Relaxed structures: SiSn

The crystal structure of SiSn was changed from P-3m1 to zinc blende, rocksalt, NiAs type or wurtzite. The composition was held, and the atoms and the lattice relaxed within each structure's symmetry.

SiSn (P63/mmc), relaxed in PBE (VASP):
{"group": "P6_3/mmc", "cell": {"a": 3.852, "c": 7.119}, "sites": [["Si", "2c", "1/3", "2/3", 0.25], ["Sn", "2a", 0, 0, 0]]}
